Relaxed structures: WMoTe4

A uniaxial stress strained WMoTe4 along [010]. Positive strain is tensile. Indices refer to the conventional cell of the ordered crystal (Cm). On the hexagonal axes of the simpler crystal in which Mo and W aren't told apart, [010] is of the type <11-20>. The atoms and the rest of the lattice relaxed, so that the only stress is the imposed one.

WMoTe4 (Cm), relaxed in rev-vdW-DF2 (VASP):
{"group": "Cm", "cell": {"a": 14.278, "b": 3.542, "c": 6.135, "beta": 98.25}, "sites": [["Mo", "2a", 0.0003, 0, 0.9994], ["Te", "2a", 0.1287, 0, 0.3757], ["Te", "2a", 0.1288, 0.5, 0.8769], ["Te", "2a", 0.3717, 0, 0.7909], ["Te", "2a", 0.372, 0.5, 0.2901], ["W", "2a", 0.0005, 0.5, 0.501]]}

WMoTe4 (Cm), -1.6% uniaxial strain along [010], relaxed in rev-vdW-DF2 (VASP):
{"group": "Cm", "cell": {"a": 14.349, "b": 3.485, "c": 6.155, "beta": 98.48}, "sites": [["Mo", "2a", 0.0003, 0, 0.0003], ["Te", "2a", 0.1288, 0, 0.3764], ["Te", "2a", 0.1289, 0.5, 0.8777], ["Te", "2a", 0.3716, 0, 0.7892], ["Te", "2a", 0.372, 0.5, 0.2882], ["W", "2a", 0.0005, 0.5, 0.5021]]}

WMoTe4 (Cm), -0.8% uniaxial strain along [010], relaxed in rev-vdW-DF2 (VASP):
{"group": "Cm", "cell": {"a": 14.316, "b": 3.513, "c": 6.145, "beta": 98.37}, "sites": [["Mo", "2a", 0.0003, 0, 0.9998], ["Te", "2a", 0.1287, 0, 0.3761], ["Te", "2a", 0.1288, 0.5, 0.8773], ["Te", "2a", 0.3716, 0, 0.79], ["Te", "2a", 0.372, 0.5, 0.2891], ["W", "2a", 0.0005, 0.5, 0.5016]]}

WMoTe4 (Cm), +0.8% uniaxial strain along [010], relaxed in rev-vdW-DF2 (VASP):
{"group": "Cm", "cell": {"a": 14.234, "b": 3.57, "c": 6.125, "beta": 98.13}, "sites": [["Mo", "2a", 0.0004, 0, 0.9989], ["Te", "2a", 0.1288, 0, 0.3753], ["Te", "2a", 0.1288, 0.5, 0.8764], ["Te", "2a", 0.3717, 0, 0.7919], ["Te", "2a", 0.372, 0.5, 0.2911], ["W", "2a", 0.0005, 0.5, 0.5004]]}

WMoTe4 (Cm), +1.6% uniaxial strain along [010], relaxed in rev-vdW-DF2 (VASP):
{"group": "Cm", "cell": {"a": 14.198, "b": 3.598, "c": 6.114, "beta": 97.99}, "sites": [["Mo", "2a", 0.0003, 0, 0.9985], ["Te", "2a", 0.1288, 0, 0.3749], ["Te", "2a", 0.1288, 0.5, 0.8759], ["Te", "2a", 0.3717, 0, 0.7929], ["Te", "2a", 0.372, 0.5, 0.2921], ["W", "2a", 0.0005, 0.5, 0.4998]]}

WMoTe4 (Cm), +1.6% uniaxial strain along [010], other dimensions held, relaxed in rev-vdW-DF2 (VASP):
{"group": "Cm", "cell": {"a": 14.278, "b": 3.598, "c": 6.135, "beta": 98.25}, "sites": [["Mo", "2a", 0.0003, 0, 0.9986], ["Te", "2a", 0.128, 0, 0.376], ["Te", "2a", 0.1281, 0.5, 0.8769], ["Te", "2a", 0.3724, 0, 0.7916], ["Te", "2a", 0.3727, 0.5, 0.2909], ["W", "2a", 0.0005, 0.5, 0.5]]}
